Relaxed structures: Na6MgO4

One point defect at a time was put into Na6MgO4: O vacancy (6-fold site); Mg vacancy; Na interstitial. The perfect cell has 44 atoms. Its lattice was held, and the atoms relaxed.

A neutral O vacancy (6-fold site) in Na6MgO4 (P63mc), 44-atom cell, relaxed in PBE:
43
Lattice="7.6675 0 0 -3.8337 6.6402 0 0 0 11.8489" pbc="T T T"
Na 0 1.876 0
O 0 4.427 0.289
O 2.207 1.263 0.606
O 5.461 1.263 0.606
O 3.834 4.106 0.646
Mg 3.834 2.196 1.292
Na -1.565 3.643 1.806
Na 1.565 3.643 1.806
Na 0 6.099 1.873
Na 1.658 0.859 2.9
Na 6.01 0.859 2.9
Na 3.834 4.807 2.952
O 3.834 2.18 3.267
O -1.626 5.297 3.579
O 1.626 5.297 3.579
Mg 0 4.468 4.292
Na 3.834 0.546 4.906
Na 2.405 3.07 4.906
Na 5.262 3.07 4.906
Na -2.258 5.737 5.878
Na 2.258 5.737 5.878
Na 0 1.823 6.08
O 0 4.39 6.235
O 2.214 1.253 6.607
O 5.453 1.253 6.607
O 3.834 4.102 6.577
Mg 3.834 2.214 7.269
Na -1.496 3.597 7.839
Na 1.496 3.597 7.839
Na 0 6.134 7.81
Na 1.623 0.936 8.892
Na 6.045 0.936 8.892
Na 3.834 4.794 8.863
O 3.834 2.238 9.224
O 0 2.538 9.51
O -1.641 5.376 9.518
O 1.641 5.376 9.518
Mg 0 4.429 10.173
Na 3.834 0.509 10.783
Na 2.355 3.069 10.784
Na 5.312 3.069 10.784
Na -2.245 5.739 11.783
Na 2.245 5.739 11.783

A neutral Mg vacancy in Na6MgO4 (P63mc), 44-atom cell, spin-polarized, relaxed in PBE:
{"group": "P3m1", "cell": {"a": 7.667, "c": 11.849}, "sites": [["Mg", "1a", 0, 0, 0.6112], ["Mg", "1c", "2/3", "1/3", 0.3512], ["Mg", "1c", "2/3", "1/3", 0.859], ["Na", "3d", 0.0456, 0.5228, 0.9946], ["Na", "3d", 0.0532, 0.5266, 0.4973], ["Na", "3d", 0.1918, 0.3836, 0.7505], ["Na", "3d", 0.1926, 0.3852, 0.2456], ["Na", "3d", 0.2447, 0.1224, 0.9215], ["Na", "3d", 0.266, 0.133, 0.4142], ["Na", "3d", 0.3788, 0.1894, 0.1555], ["Na", "3d", 0.4106, 0.2053, 0.6614], ["O", "1a", 0, 0, 0.2858], ["O", "1a", 0, 0, 0.7786], ["O", "1c", "2/3", "1/3", 0.0255], ["O", "1c", "2/3", "1/3", 0.5216], ["O", "3d", 0.1422, 0.2845, 0.555], ["O", "3d", 0.155, 0.31, 0.0493], ["O", "3d", 0.5224, 0.0448, 0.3031], ["O", "3d", 0.5245, 0.049, 0.8017]]}

A neutral Na interstitial in Na6MgO4 (P63mc), 44-atom cell, relaxed in PBE:
45
Lattice="7.6675 0 0 -3.8337 6.6402 0 0 0 11.8489" pbc="T T T"
O -0.014 4.418 0.289
O 2.252 1.299 0.441
O 5.497 1.284 0.585
O 3.862 4.118 0.585
Mg 3.859 2.227 1.21
Na -1.472 3.576 1.863
Na 1.485 3.633 1.874
Na 0.056 6.108 1.874
Na 1.688 0.974 2.532
Na 6.029 0.923 2.868
Na 3.814 4.758 2.868
O 3.782 2.183 3.185
O 1.586 5.342 3.595
O 0.032 2.463 3.669
O -1.684 5.435 3.669
Mg -0.046 4.399 4.3
Na 0.783 0.451 4.698
Na 3.826 0.473 4.805
Na 5.238 3.023 4.835
Na 2.323 3.075 4.805
Na 2.179 5.684 5.902
Na -0.124 2.1 6.338
O -0.024 4.412 6.288
Na -2.076 5.482 6.338
O 2.112 1.218 6.506
O 5.412 1.232 6.566
O 3.774 4.069 6.566
Mg 3.771 2.176 7.19
Na 1.531 3.647 7.863
Na 0.091 6.141 7.863
Na -1.593 3.506 8.007
Na 1.622 0.936 8.902
Na 6.071 0.895 8.881
Na 3.812 4.809 8.881
O 3.847 2.22 9.156
O -0.004 2.549 9.457
O -1.628 5.361 9.457
O 1.643 5.375 9.535
Mg 0.006 4.429 10.174
Na 3.871 0.513 10.75
Na 2.381 3.095 10.75
Na 5.315 3.068 10.786
Na 0.013 1.858 11.745
Na -2.217 5.721 11.745
Na 2.279 5.741 11.795
